Crystal record: Na2BaSrAs2 (P-4m2)

This crystal was modelled from NaSrAs (F-43m) by replacing 50% of the Sr by Ba in an ordered pattern.

Method
We optimised the atoms and lattice with plane-wave HSE06 in our DFT code, keeping the symmetry. For comparison we relaxed it with r2SCAN (our DFT code), the machine-learned potential PET-OMAD-S and r2SCAN+D3(BJ) (our DFT code).

Computing times, on virtual CPUs of a shared AMD EPYC server
Method | k-points | One run
HSE06 (our DFT code) | 5×5×4 | 67 s on 2 CPUs
HSE06 (VASP) | 3×3×2 | not given
r2SCAN (our DFT code) | 5×5×4 | 44 s on 1 CPU
r2SCAN+D3(BJ) (our DFT code) | 5×5×4 | 22 s on 1 CPU
HISS (our DFT code) | 3×3×2 | 51 s on 1 CPU
PET-OMAD-S | n/a | under 1 s on 1 CPU
One run is the wall time to compute the 6-atom cell from scratch, at fixed geometry with those k-points, plus any analysis of its bands, orbitals and charges, which differs between methods. Semilocal runs correct the energies, forces and stresses of HSE06 (VASP) and HISS (our DFT code) for a coarse k-mesh, and a single run's time leaves them out.

Structure
The crystal is tetragonal (P-4m2). Its primitive cell in fractional coordinates:
a, b, c = 5.194, 5.194, 7.345 Å; α, β, γ = 90°, 90°, 90°
Na 0 0 0
Na 0.5 0.5 0.5
As 0 0.5 0.7602
As 0.5 0 0.2398
Ba 0 0 0.5
Sr 0.5 0.5 0

Stability
At 0 K, HSE06 finds no imaginary vibration at the zone centre.

Properties
Property | HSE06 | r2SCAN | PET-OMAD-S | r2SCAN+D3(BJ)
Band gap (eV) | 1.48 | 1.29 | n/a | 1.32
Formation energy (eV/atom) | −0.955 | −1.031 | −0.818 | −1.038
Volume per atom (Å³) | 33.03 | 33.01 | 32.22 | 32.32
Mean static permittivity | n/a | n/a | n/a | 9.7
Bulk modulus (GPa) | n/a | n/a | 28 | n/a
Harmonic-mean electron mass (m_e) | n/a | 0.214 | n/a | 0.217
Harmonic-mean hole mass (m_e) | n/a | 1.17 | n/a | 1.14

In HSE06 the gap is indirect; the conduction edge is mainly As s and Na s. N12 typically makes a semiconductor's gap 0.9 eV too narrow. N12 in the program VASP disagrees on the band gap, giving 0.66 eV. All-electron LDA (VWN) in the program FLEUR disagrees on the band gap, giving 0.69 eV.